PAuF6 (Fm-3m)

PAuF6 was modelled from SbAuF6 (Fm-3m) by replacing Sb by P.

Method
We optimised the atoms and lattice with plane-wave r2SCAN in VASP, keeping the symmetry. We then ran the hybrid HSE06 (VASP) on the result. For comparison we relaxed it with PBEsol (GPAW) and the machine-learned potential SevenNet-l3i5.

Computing times, on virtual CPUs of a shared AMD EPYC server
Method | k-points | One run
r2SCAN (VASP) | 8×8×8 | not given
r2SCAN (GPAW) | 8×8×8 | 4.8 min on 4 CPUs
PBEsol (GPAW) | 8×8×8 | 2.9 min on 2 CPUs
HSE06 (VASP) | 5×5×5 | not given
SevenNet-l3i5 | n/a | under 1 s on 1 CPU
One run is the wall time to compute the 8-atom cell from scratch, at fixed geometry with those k-points, plus any analysis of its bands, orbitals and charges, which differs between methods.

A machine-learned potential finds that this structure, once disturbed, distorts and gains at least 45 meV per atom. The formation energy's elemental references include orthorhombic P.

Properties
Property | r2SCAN | HSE06 | PBEsol | SevenNet-l3i5
Band gap (eV) | 1.76 | 3.34 | 1.26 | n/a
Formation energy (eV/atom) | −2.121 | n/a | −1.924 | −2.007
Volume per atom (Å³) | 17.46 | n/a | 17.57 | 18.49
Harmonic-mean electron mass (m_e) | 0.696 | n/a | 0.648 | n/a

In r2SCAN the gap is direct; the valence edge is mainly Au d; the conduction edge is mainly Au s.

Stability
At 0 K, SevenNet-l3i5 finds it unstable against strain.

Structure
Cubic, Fm-3m (No. 225), with a = 8.236 Å
F 24e (0, 0, 0.303)
P 4b (0, 0, 1/2)
Au 4a (0, 0, 0)

P has 6 F at 1.62 Å; Au has 6 F at 2.50 Å.